Relaxed structures: Zn3Pt3Si2

In Zn3Pt3Si2 at 8 GPa, every Pt atom was replaced by Fe or Au. Each began in the structure of Zn3Pt3Si2, and the atoms and the lattice relaxed at 8 GPa within its symmetry.

Zn3Au3Si2 (Pmmm), at 8 GPa, relaxed in PBEsol (GPAW):
{"group": "Pmmm", "cell": {"a": 3.936, "b": 3.975, "c": 7.532}, "sites": [["Au", "1d", 0.5, 0, 0.5], ["Au", "1e", 0, 0.5, 0], ["Au", "1g", 0, 0.5, 0.5], ["Si", "2q", 0, 0, 0.2447], ["Zn", "1b", 0.5, 0, 0], ["Zn", "2t", 0.5, 0.5, 0.2458]]}
